Relaxed structures: NdPt5

In NdPt5, one Nd atom in 6 was replaced by Sc or Lu. All runs used one cell of 36 atoms, in which the atoms and the lattice relaxed.

Sc substituting for Nd in NdPt5 (P6/mmm), 1 in 6, spin-polarized, relaxed in PBEsol:
{"group": "P6/mmm", "cell": {"a": 9.208, "c": 8.763}, "sites": [["Nd", "1b", 0, 0, 0.5], ["Nd", "2c", "1/3", "2/3", 0], ["Nd", "2d", "1/3", "2/3", 0.5], ["Pt", "6i", 0, 0.5, 0.2426], ["Pt", "6j", 0, 0.3209, 0], ["Pt", "6k", 0, 0.3386, 0.5], ["Pt", "12o", 0.1662, 0.3323, 0.2532], ["Sc", "1a", 0, 0, 0]]}
